Relaxed structures: Fe3Sn

In Fe3Sn, one Sn atom in 6 was replaced by Mg, W or Pt. All runs used one cell of 24 atoms, in which the atoms and the lattice relaxed.

Mg substituting for Sn in Fe3Sn (P63/mmc), 1 in 6, spin-polarized, relaxed in r2SCAN (doubtful: the cells may differ in a second way, such as a distortion that only some of them made, so their differences needn't come from the stated change):
{"group": "R32", "cell": {"a": 9.488, "c": 12.974}, "sites": [["Fe", "9d", 0, 0.1753, 0], ["Fe", "9e", 0, 0.4737, 0.5], ["Fe", "18f", 0.0008, 0.1862, 0.6624], ["Fe", "18f", 0.0025, 0.4905, 0.1672], ["Mg", "3b", 0, 0, 0.5], ["Sn", "6c", 0, 0, 0.1721], ["Sn", "9d", 0, 0.6659, 0]]}

Mg substituting for Sn in Fe3Sn (P63/mmc), 1 in 6, spin-polarized, relaxed in PBEsol:
{"group": "R32", "cell": {"a": 9.262, "c": 12.694}, "sites": [["Fe", "9d", 0, 0.1792, 0], ["Fe", "9e", 0, 0.4851, 0.5], ["Fe", "18f", 0.001, 0.1834, 0.6658], ["Fe", "18f", 0.0014, 0.4851, 0.167], ["Mg", "3b", 0, 0, 0.5], ["Sn", "6c", 0, 0, 0.1682], ["Sn", "9d", 0, 0.6649, 0]]}

Mg substituting for Sn in Fe3Sn (P63/mmc), 1 in 6, spin-polarized, relaxed in r2SCAN+rVV10 (doubtful: the cells may differ in a second way, such as a distortion that only some of them made, so their differences needn't come from the stated change):
{"group": "R32", "cell": {"a": 9.432, "c": 12.943}, "sites": [["Fe", "9d", 0, 0.1754, 0], ["Fe", "9e", 0, 0.4758, 0.5], ["Fe", "18f", 0.0008, 0.1853, 0.6628], ["Fe", "18f", 0.0023, 0.4902, 0.1672], ["Mg", "3b", 0, 0, 0.5], ["Sn", "6c", 0, 0, 0.1715], ["Sn", "9d", 0, 0.6659, 0]]}

Mg substituting for Sn in Fe3Sn (P63/mmc), 1 in 6, spin-polarized, relaxed in HSE06 (doubtful: the cells may differ in a second way, such as a distortion that only some of them made, so their differences needn't come from the stated change):
{"group": "R32", "cell": {"a": 9.686, "c": 13.093}, "sites": [["Fe", "9d", 0, 0.1656, 0], ["Fe", "9e", 0, 0.4589, 0.5], ["Fe", "18f", 0.0011, 0.1908, 0.6562], ["Fe", "18f", 0.0047, 0.5002, 0.1678], ["Mg", "3b", 0, 0, 0.5], ["Sn", "6c", 0, 0, 0.1797], ["Sn", "9d", 0, 0.6653, 0]]}

W substituting for Sn in Fe3Sn (P63/mmc), 1 in 6, spin-polarized, relaxed in r2SCAN (doubtful: the cells may differ in a second way, such as a distortion that only some of them made, so their differences needn't come from the stated change):
{"group": "R32", "cell": {"a": 9.426, "c": 13.022}, "sites": [["Fe", "9d", 0, 0.2133, 0], ["Fe", "9e", 0, 0.4881, 0.5], ["Fe", "18f", 0.0078, 0.1673, 0.3302], ["Fe", "18f", 0.0085, 0.4882, 0.163], ["Sn", "6c", 0, 0, 0.1536], ["Sn", "9d", 0, 0.6713, 0], ["W", "3b", 0, 0, 0.5]]}

W substituting for Sn in Fe3Sn (P63/mmc), 1 in 6, spin-polarized, relaxed in PBEsol:
{"group": "R32", "cell": {"a": 9.184, "c": 12.621}, "sites": [["Fe", "9d", 0, 0.1831, 0], ["Fe", "9e", 0, 0.4826, 0.5], ["Fe", "18f", 0.0005, 0.1766, 0.3373], ["Fe", "18f", 0.0045, 0.4898, 0.1667], ["Sn", "6c", 0, 0, 0.1678], ["Sn", "9d", 0, 0.6659, 0], ["W", "3b", 0, 0, 0.5]]}

W substituting for Sn in Fe3Sn (P63/mmc), 1 in 6, spin-polarized, relaxed in r2SCAN+rVV10 (doubtful: the cells may differ in a second way, such as a distortion that only some of them made, so their differences needn't come from the stated change):
{"group": "R32", "cell": {"a": 9.365, "c": 13.0}, "sites": [["Fe", "9d", 0, 0.21, 0], ["Fe", "9e", 0, 0.4888, 0.5], ["Fe", "18f", 0.0069, 0.1677, 0.33], ["Fe", "18f", 0.0081, 0.4887, 0.1636], ["Sn", "6c", 0, 0, 0.1544], ["Sn", "9d", 0, 0.6705, 0], ["W", "3b", 0, 0, 0.5]]}

W substituting for Sn in Fe3Sn (P63/mmc), 1 in 6, spin-polarized, relaxed in HSE06 (doubtful: the cells may differ in a second way, such as a distortion that only some of them made, so their differences needn't come from the stated change):
{"group": "R32", "cell": {"a": 9.57, "c": 13.438}, "sites": [["Fe", "9d", 0, 0.2108, 0], ["Fe", "9e", 0, 0.4883, 0.5], ["Fe", "18f", 0.0031, 0.1631, 0.3282], ["Fe", "18f", 0.0124, 0.489, 0.1649], ["Sn", "6c", 0, 0, 0.1534], ["Sn", "9d", 0, 0.6691, 0], ["W", "3b", 0, 0, 0.5]]}

Pt substituting for Sn in Fe3Sn (P63/mmc), 1 in 6, spin-polarized, relaxed in r2SCAN (doubtful: the cells may differ in a second way, such as a distortion that only some of them made, so their differences needn't come from the stated change):
{"group": "R32", "cell": {"a": 9.482, "c": 12.901}, "sites": [["Fe", "9d", 0, 0.174, 0], ["Fe", "9e", 0, 0.4629, 0.5], ["Fe", "18f", 0.0008, 0.1846, 0.3423], ["Fe", "18f", 0.005, 0.498, 0.1666], ["Pt", "3b", 0, 0, 0.5], ["Sn", "6c", 0, 0, 0.1739], ["Sn", "9d", 0, 0.6691, 0]]}

Pt substituting for Sn in Fe3Sn (P63/mmc), 1 in 6, spin-polarized, relaxed in PBEsol:
{"group": "R32", "cell": {"a": 9.225, "c": 12.657}, "sites": [["Fe", "9d", 0, 0.1848, 0], ["Fe", "9e", 0, 0.4832, 0.5], ["Fe", "18f", 0.0009, 0.1779, 0.3355], ["Fe", "18f", 0.0039, 0.4883, 0.1664], ["Pt", "3b", 0, 0, 0.5], ["Sn", "6c", 0, 0, 0.1659], ["Sn", "9d", 0, 0.6669, 0]]}

Pt substituting for Sn in Fe3Sn (P63/mmc), 1 in 6, spin-polarized, relaxed in r2SCAN+rVV10 (doubtful: the cells may differ in a second way, such as a distortion that only some of them made, so their differences needn't come from the stated change):
{"group": "R32", "cell": {"a": 9.426, "c": 12.868}, "sites": [["Fe", "9d", 0, 0.1735, 0], ["Fe", "9e", 0, 0.4649, 0.5], ["Fe", "18f", 0.0007, 0.1838, 0.3419], ["Fe", "18f", 0.0045, 0.4975, 0.1666], ["Pt", "3b", 0, 0, 0.5], ["Sn", "6c", 0, 0, 0.1736], ["Sn", "9d", 0, 0.6689, 0]]}

Pt substituting for Sn in Fe3Sn (P63/mmc), 1 in 6, spin-polarized, relaxed in HSE06 (doubtful: the cells may differ in a second way, such as a distortion that only some of them made, so their differences needn't come from the stated change):
{"group": "R32", "cell": {"a": 9.679, "c": 13.259}, "sites": [["Fe", "9d", 0, 0.1732, 0], ["Fe", "9e", 0, 0.4674, 0.5], ["Fe", "18f", 0.0011, 0.1827, 0.6488], ["Fe", "18f", 0.0022, 0.4964, 0.1653], ["Pt", "3b", 0, 0, 0.5], ["Sn", "6c", 0, 0, 0.1764], ["Sn", "9d", 0, 0.669, 0]]}
